CaMg2Al6C6 (P-31m)

This crystal was built from MgAl2C2 (P-3m1) by replacing 33.3% of the Mg by Ca in an ordered pattern.

How was it computed?
We optimised the atoms and lattice with plane-wave r2SCAN in VASP, keeping the symmetry. We then ran the hybrid HSE06 (VASP) on the result.

Computing times, on virtual CPUs of a shared Intel Xeon server
Method | k-points | One run
r2SCAN (VASP) | 4×5×5 | 3.8 min on 1 CPU
OFR2 (VASP) | 4×5×5 | 3.3 min on 1 CPU
r2SCAN+D4 (VASP) | 4×5×5 | 3.7 min on 1 CPU
DSH (VASP) | 3×3×3 | 6 min on 2 CPUs
HSE06 (VASP) | 3×3×3 | 5.1 min on 2 CPUs
One run is the wall time to compute the 15-atom cell from scratch, at fixed geometry with those k-points, plus any analysis of its bands, orbitals and charges, which differs between methods. One run of DSH (VASP) leaves out the run for its permittivity.

The formation energy's elemental references include diamond-cubic C. For the thermal conductivity, force constants were fitted to randomly displaced supercells, with k-meshes of their own, for the phonons' Boltzmann equation with three-phonon, four-phonon and isotope scattering. The crystal is perfect, ordered and at its 0 K volume, and conduction and scattering by electrons are left out. With r2SCAN or PBEsol, half of about 90 measured crystals came within a fifth and nine in ten within a factor of 2, not counting the softest and most anharmonic, for which no value is given. Heat that tunnels between modes is added, by Wigner's formula. Where no program gave Born charges under r2SCAN, PBEsol's were used, which in eleven tests changed a value by up to 4%. A random alloy can conduct several times less than an ordered one, and tens of times less if its masses differ widely. A learned potential lacks long-range dipole forces, and is typically 10 to 25% from DFT.

What does the calculation predict?
Method | Band gap (eV) | Formation energy (eV/atom) | Volume per atom (Å³) | Mean lattice thermal conductivity at 300 K (W/(m K))
r2SCAN | 1.96 | −0.284 | 11.98 | 13.4
HSE06 | 2.38 | n/a | n/a | n/a

In r2SCAN the gap is indirect; the valence edge is mainly C p. PBEsol in the program VASP disagrees on the formation energy, giving −0.132 eV/atom.

What is known of its stability?
At 0 K, r2SCAN finds no imaginary vibration at the zone centre. Its r2SCAN energy of mixing from MgAl2C2 and CaAl2C2 in the P-3m1 structure is +21 meV/atom.

Where are the atoms?
Trigonal, P-31m (No. 162), with a = 5.894 Å, c = 5.971 Å
C 6k (0, 0.6650, 0.279)
Ca 1a (0, 0, 0)
Mg 2c (1/3, 2/3, 0)
Al 6k (0, 0.3356, 0.357)